Relaxed structures: NaLiV2Se3S

Biaxial strain was applied to NaLiV2Se3S in the (001) plane. Positive strain is tensile. Indices refer to the conventional cell of the ordered crystal (C2/m). The atoms and the rest of the lattice relaxed, so that the only stress is the imposed one.

NaLiV2Se3S (C2/m), relaxed in r2SCAN+D3(BJ):
{"group": "C2/m", "cell": {"a": 27.957, "b": 3.376, "c": 5.849, "beta": 102.06}, "sites": [["Li", "2a", 0, 0, 0], ["Li", "2d", 0, 0.5, 0.5], ["Na", "4i", 0.2495, 0.5, 0.7521], ["S", "4i", 0.0635, 0.5, 0.2305], ["Se", "4i", 0.0602, 0, 0.7276], ["Se", "4i", 0.1719, 0, 0.8396], ["Se", "4i", 0.1736, 0.5, 0.3393], ["V", "4i", 0.1157, 0, 0.1234], ["V", "4i", 0.116, 0.5, 0.6089]]}

NaLiV2Se3S (C2/m), -1.5% biaxial strain in the (001) plane, relaxed in HSE06:
{"group": "C2/m", "cell": {"a": 27.875, "b": 3.311, "c": 5.862, "beta": 101.67}, "sites": [["Li", "2a", 0, 0, 0], ["Li", "2d", 0, 0.5, 0.5], ["Na", "4i", 0.2494, 0.5, 0.752], ["S", "4i", 0.0636, 0.5, 0.234], ["Se", "4i", 0.0604, 0, 0.7307], ["Se", "4i", 0.1711, 0, 0.8395], ["Se", "4i", 0.1728, 0.5, 0.3393], ["V", "4i", 0.1155, 0, 0.1242], ["V", "4i", 0.1158, 0.5, 0.6097]]}

NaLiV2Se3S (C2/m), -1.5% biaxial strain in the (001) plane, relaxed in PBEsol:
{"group": "C2/m", "cell": {"a": 27.847, "b": 3.297, "c": 5.839, "beta": 101.66}, "sites": [["Li", "2a", 0, 0, 0], ["Li", "2d", 0, 0.5, 0.5], ["Na", "4i", 0.2494, 0.5, 0.7521], ["S", "4i", 0.063, 0.5, 0.2334], ["Se", "4i", 0.0599, 0, 0.7303], ["Se", "4i", 0.1711, 0, 0.84], ["Se", "4i", 0.1728, 0.5, 0.339], ["V", "4i", 0.115, 0, 0.1234], ["V", "4i", 0.1154, 0.5, 0.609]]}

NaLiV2Se3S (C2/m), -1.5% biaxial strain in the (001) plane, relaxed in r2SCAN:
{"group": "C2/m", "cell": {"a": 27.831, "b": 3.352, "c": 5.933, "beta": 101.86}, "sites": [["Li", "2a", 0, 0, 0], ["Li", "2d", 0, 0.5, 0.5], ["Na", "4i", 0.2494, 0.5, 0.7521], ["S", "4i", 0.0635, 0.5, 0.2336], ["Se", "4i", 0.0602, 0, 0.7306], ["Se", "4i", 0.172, 0, 0.8408], ["Se", "4i", 0.1737, 0.5, 0.3404], ["V", "4i", 0.1158, 0, 0.1246], ["V", "4i", 0.1161, 0.5, 0.6099]]}

NaLiV2Se3S (C2/m), -1.5% biaxial strain in the (001) plane, relaxed in r2SCAN+D3(BJ):
{"group": "C2/m", "cell": {"a": 27.538, "b": 3.326, "c": 5.888, "beta": 101.93}, "sites": [["Li", "2a", 0, 0, 0], ["Li", "2d", 0, 0.5, 0.5], ["Na", "4i", 0.2495, 0.5, 0.7523], ["S", "4i", 0.0627, 0.5, 0.2328], ["Se", "4i", 0.0596, 0, 0.7301], ["Se", "4i", 0.1723, 0, 0.8414], ["Se", "4i", 0.1741, 0.5, 0.3409], ["V", "4i", 0.1155, 0, 0.1243], ["V", "4i", 0.1159, 0.5, 0.6097]]}

NaLiV2Se3S (C2/m), +1.5% biaxial strain in the (001) plane, relaxed in HSE06:
{"group": "C2/m", "cell": {"a": 28.626, "b": 3.412, "c": 5.789, "beta": 101.17}, "sites": [["Li", "2a", 0, 0, 0], ["Li", "2d", 0, 0.5, 0.5], ["Na", "4i", 0.2495, 0.5, 0.7472], ["S", "4i", 0.0652, 0.5, 0.901], ["Se", "4i", 0.0617, 0, 0.3975], ["Se", "4i", 0.1701, 0, 0.5023], ["Se", "4i", 0.1718, 0.5, 0.0055], ["V", "4i", 0.1158, 0, 0.1088], ["V", "4i", 0.116, 0.5, 0.6233]]}

NaLiV2Se3S (C2/m), +1.5% biaxial strain in the (001) plane, relaxed in PBEsol:
{"group": "C2/m", "cell": {"a": 28.598, "b": 3.398, "c": 5.763, "beta": 101.13}, "sites": [["Li", "2a", 0, 0, 0], ["Li", "2d", 0, 0.5, 0.5], ["Na", "4i", 0.2494, 0.5, 0.747], ["S", "4i", 0.0647, 0.5, 0.9009], ["Se", "4i", 0.0612, 0, 0.3973], ["Se", "4i", 0.17, 0, 0.5021], ["Se", "4i", 0.1717, 0.5, 0.006], ["V", "4i", 0.1153, 0, 0.1084], ["V", "4i", 0.1156, 0.5, 0.6229]]}

NaLiV2Se3S (C2/m), +1.5% biaxial strain in the (001) plane, relaxed in r2SCAN:
{"group": "C2/m", "cell": {"a": 28.582, "b": 3.454, "c": 5.86, "beta": 101.35}, "sites": [["Li", "2a", 0, 0, 0], ["Li", "2d", 0, 0.5, 0.5], ["Na", "4i", 0.2495, 0.5, 0.7471], ["S", "4i", 0.0651, 0.5, 0.9011], ["Se", "4i", 0.0616, 0, 0.3973], ["Se", "4i", 0.171, 0, 0.5036], ["Se", "4i", 0.1727, 0.5, 0.007], ["V", "4i", 0.1161, 0, 0.1092], ["V", "4i", 0.1163, 0.5, 0.624]]}

NaLiV2Se3S (C2/m), +1.5% biaxial strain in the (001) plane, relaxed in r2SCAN+D3(BJ):
{"group": "C2/m", "cell": {"a": 28.287, "b": 3.427, "c": 5.814, "beta": 101.41}, "sites": [["Li", "2a", 0, 0, 0], ["Li", "2d", 0, 0.5, 0.5], ["Na", "4i", 0.2495, 0, 0.247], ["S", "4i", 0.0643, 0, 0.4004], ["Se", "4i", 0.0609, 0.5, 0.8966], ["Se", "4i", 0.1714, 0.5, 0.0041], ["Se", "4i", 0.1731, 0, 0.5077], ["V", "4i", 0.1159, 0.5, 0.609], ["V", "4i", 0.1161, 0, 0.1239]]}

NaLiV2Se3S (C2/m), +3% biaxial strain in the (001) plane, relaxed in HSE06:
{"group": "C2/m", "cell": {"a": 28.93, "b": 3.462, "c": 5.758, "beta": 100.37}, "sites": [["Li", "2a", 0, 0, 0], ["Li", "2d", 0, 0.5, 0.5], ["Na", "4i", 0.2495, 0.5, 0.7474], ["S", "4i", 0.066, 0.5, 0.905], ["Se", "4i", 0.0623, 0, 0.4012], ["Se", "4i", 0.1696, 0, 0.5008], ["Se", "4i", 0.1712, 0.5, 0.0037], ["V", "4i", 0.1159, 0, 0.1093], ["V", "4i", 0.116, 0.5, 0.6234]]}

NaLiV2Se3S (C2/m), +3% biaxial strain in the (001) plane, relaxed in PBEsol:
{"group": "C2/m", "cell": {"a": 28.905, "b": 3.448, "c": 5.73, "beta": 100.34}, "sites": [["Li", "2a", 0, 0, 0], ["Li", "2d", 0, 0.5, 0.5], ["Na", "4i", 0.2495, 0, 0.2472], ["S", "4i", 0.0654, 0, 0.405], ["Se", "4i", 0.0618, 0.5, 0.9012], ["Se", "4i", 0.1694, 0.5, 0.0007], ["Se", "4i", 0.1711, 0, 0.5043], ["V", "4i", 0.1154, 0.5, 0.6085], ["V", "4i", 0.1157, 0, 0.1227]]}

NaLiV2Se3S (C2/m), +3% biaxial strain in the (001) plane, relaxed in r2SCAN:
{"group": "C2/m", "cell": {"a": 28.89, "b": 3.505, "c": 5.829, "beta": 100.57}, "sites": [["Li", "2a", 0, 0, 0], ["Li", "2d", 0, 0.5, 0.5], ["Na", "4i", 0.2495, 0.5, 0.7473], ["S", "4i", 0.0659, 0.5, 0.9053], ["Se", "4i", 0.0622, 0, 0.4012], ["Se", "4i", 0.1705, 0, 0.5027], ["Se", "4i", 0.1722, 0.5, 0.0059], ["V", "4i", 0.1163, 0, 0.1099], ["V", "4i", 0.1164, 0.5, 0.6245]]}

NaLiV2Se3S (C2/m), +3% biaxial strain in the (001) plane, relaxed in r2SCAN+D3(BJ):
{"group": "C2/m", "cell": {"a": 28.6, "b": 3.477, "c": 5.782, "beta": 100.67}, "sites": [["Li", "2a", 0, 0, 0], ["Li", "2d", 0, 0.5, 0.5], ["Na", "4i", 0.2495, 0.5, 0.7472], ["S", "4i", 0.0651, 0.5, 0.9044], ["Se", "4i", 0.0615, 0, 0.4004], ["Se", "4i", 0.1708, 0, 0.5034], ["Se", "4i", 0.1725, 0.5, 0.0068], ["V", "4i", 0.116, 0, 0.1097], ["V", "4i", 0.1162, 0.5, 0.6242]]}

NaLiV2Se3S (C2/m), +3% biaxial strain in the (001) plane, other dimensions held, relaxed in HSE06:
{"group": "C2/m", "cell": {"a": 29.017, "b": 3.462, "c": 5.831, "beta": 100.94}, "sites": [["Li", "2a", 0, 0, 0], ["Li", "2d", 0, 0.5, 0.5], ["Na", "4i", 0.2494, 0.5, 0.7474], ["S", "4i", 0.0662, 0.5, 0.9025], ["Se", "4i", 0.0624, 0, 0.3988], ["Se", "4i", 0.1694, 0, 0.5012], ["Se", "4i", 0.1711, 0.5, 0.0042], ["V", "4i", 0.116, 0, 0.1088], ["V", "4i", 0.1161, 0.5, 0.6233]]}

NaLiV2Se3S (C2/m), +3% biaxial strain in the (001) plane, other dimensions held, relaxed in PBEsol:
{"group": "C2/m", "cell": {"a": 28.988, "b": 3.448, "c": 5.806, "beta": 100.89}, "sites": [["Li", "2a", 0, 0, 0], ["Li", "2d", 0, 0.5, 0.5], ["Na", "4i", 0.2494, 0, 0.2472], ["S", "4i", 0.0656, 0, 0.4025], ["Se", "4i", 0.062, 0.5, 0.8988], ["Se", "4i", 0.1692, 0.5, 0.001], ["Se", "4i", 0.1709, 0, 0.5047], ["V", "4i", 0.1154, 0.5, 0.6081], ["V", "4i", 0.1157, 0, 0.1229]]}

NaLiV2Se3S (C2/m), +3% biaxial strain in the (001) plane, other dimensions held, relaxed in r2SCAN:
{"group": "C2/m", "cell": {"a": 28.969, "b": 3.505, "c": 5.902, "beta": 101.1}, "sites": [["Li", "2a", 0, 0, 0], ["Li", "2d", 0, 0.5, 0.5], ["Na", "4i", 0.2495, 0.5, 0.7473], ["S", "4i", 0.0661, 0.5, 0.9029], ["Se", "4i", 0.0623, 0, 0.3989], ["Se", "4i", 0.1704, 0, 0.5027], ["Se", "4i", 0.1721, 0.5, 0.006], ["V", "4i", 0.1163, 0, 0.1092], ["V", "4i", 0.1164, 0.5, 0.6243]]}

NaLiV2Se3S (C2/m), +3% biaxial strain in the (001) plane, other dimensions held, relaxed in r2SCAN+D3(BJ):
{"group": "C2/m", "cell": {"a": 28.663, "b": 3.477, "c": 5.856, "beta": 101.12}, "sites": [["Li", "2a", 0, 0, 0], ["Li", "2d", 0, 0.5, 0.5], ["Na", "4i", 0.2495, 0.5, 0.7472], ["S", "4i", 0.0652, 0.5, 0.9023], ["Se", "4i", 0.0616, 0, 0.3984], ["Se", "4i", 0.1707, 0, 0.5032], ["Se", "4i", 0.1724, 0.5, 0.0066], ["V", "4i", 0.116, 0, 0.1092], ["V", "4i", 0.1162, 0.5, 0.624]]}
